Computed properties of Na4Au2CSe (Amm2)

The starting structure is that of Na2AgSb (Cmcm), with Sb replaced by equal parts of C and Se and Ag replaced by Au in one ordered arrangement.

PBEsol: plane-wave DFT (Quantum ESPRESSO), gave the structure
PET-OMAD-S: machine-learned potential, relaxed for itself
PBE+D3(BJ): plane-wave DFT (VASP), relaxed for itself

Computing times, on virtual CPUs of a shared server
Method | k-points | One run
PBEsol (Quantum ESPRESSO) | 6×7×7 | 1.7 min on 6 CPUs
PBE+D3(BJ) (VASP) | 6×7×7 | not given
revTPSS (VASP) | 6×7×7 | not given
PET-OMAD-S | n/a | under 1 s on 1 CPU
One run is the wall time to compute the 8-atom cell from scratch, at fixed geometry with those k-points, plus any analysis of its bands, orbitals and charges, which differs between methods.

The density of states is a broadened average over interpolated bands, and can be 20% or more from the value at the Fermi level itself. The orbitals' densities at the program's own Fermi level add up to more than the PBEsol density of states. Two such values in three are over 10% too low, and some by half. The formation energy's elemental references include diamond-cubic C.

Property | PBEsol | PET-OMAD-S | PBE+D3(BJ)
Formation energy (eV/atom) | −0.083 | −0.099 | −0.130
Volume per atom (Å³) | 20.18 | 20.11 | 19.77
Bulk modulus (GPa) | n/a | 37 | n/a
Density of states at E_F (states/eV per atom) | 0.05 | n/a | 0.05

It has no band gap in PBEsol.

At 0 K, PET-OMAD-S finds no imaginary vibration in a supercell of 64 atoms.

The crystal is orthorhombic (Amm2). Its primitive cell in POSCAR format:
Na4Au2CSe
1.0
-5.7103 0 0
0 4.291 -3.2949
0 -4.291 -3.2949
C Na Se Au
1 4 1 2
Direct
0 0.766 0.766
0 0.9415 0.2901
0.5 0.0428 0.6659
0 0.2901 0.9415
0.5 0.6659 0.0428
0.5 0.2091 0.2091
0.2437 0.5423 0.5423
0.7563 0.5423 0.5423